Trigonal PdSnF6 from first principles

PdSnF6 was derived from PdPbF6 (R-3m) by replacing Pb by Sn.

PBEsol: plane-wave DFT (VASP), gave the structure
HSE06: hybrid DFT (VASP), relaxed for itself
PET-MAD-S 1.6: machine-learned potential, relaxed for itself
r2SCAN: meta-GGA DFT (VASP), relaxed for itself

Computing times, on virtual CPUs of a shared AMD EPYC server
Method | k-points | One run
PBEsol (VASP) | 6×6×6 | 1.9 min on 1 CPU
r2SCAN (VASP) | 6×6×6 | 2.7 min on 2 CPUs
HSE06 (VASP) | 3×3×3 | 2.9 min on 16 CPUs
r2SCANh (VASP) | 3×3×3 | 2.2 min on 12 CPUs
PET-MAD-S 1.6 | n/a | under 1 s on 1 CPU
One run is the wall time to compute the 8-atom cell from scratch, at fixed geometry with those k-points, plus any analysis of its bands, orbitals and charges, which differs between methods. Semilocal runs correct the energies, forces and stresses of HSE06 (VASP) and r2SCANh (VASP) for a coarse k-mesh, and a single run's time leaves them out.

A machine-learned potential finds that this structure, once disturbed, distorts and gains at least 275 meV per atom. The HSE06 k-mesh is coarse, which can put its gap about 0.05 eV off.

The crystal is trigonal (R-3m). Its primitive cell in fractional coordinates:
a, b, c = 4.746, 4.746, 4.746 Å; α, β, γ = 98.5°, 98.5°, 98.5°
F 0.7945 0.4358 0.7945
F 0.2055 0.5642 0.2055
F 0.7945 0.7945 0.4358
F 0.2055 0.2055 0.5642
F 0.4358 0.7945 0.7945
F 0.5642 0.2055 0.2055
Pd 0.5 0.5 0.5
Sn 0 0 0

Pd has 6 F at 1.92 Å.

Band gap (eV): PBEsol gives 0.78, HSE06 gives 2.68, r2SCAN gives 1.13
Formation energy (eV/atom): PBEsol gives −1.658, HSE06 gives −1.667, PET-MAD-S 1.6 gives −1.815, r2SCAN gives −1.812
Volume per atom (Å³): PBEsol gives 12.87, HSE06 gives 13.33, PET-MAD-S 1.6 gives 12.85, r2SCAN gives 12.96
Harmonic-mean electron mass (m_e): PBEsol gives 0.523, HSE06 gives 0.615, r2SCAN gives 0.569
Harmonic-mean hole mass (m_e): PBEsol gives 1.76, HSE06 gives 1.84, r2SCAN gives 1.72
Highest TO phonon at Γ (cm⁻¹): PBEsol gives 565, PET-MAD-S 1.6 gives 547, r2SCAN gives 568

In PBEsol the gap is indirect; the valence edge is mainly F p, Sn s and Pd d; the conduction edge is mainly Pd d and F p.

At 0 K, PBEsol finds it unstable against strain.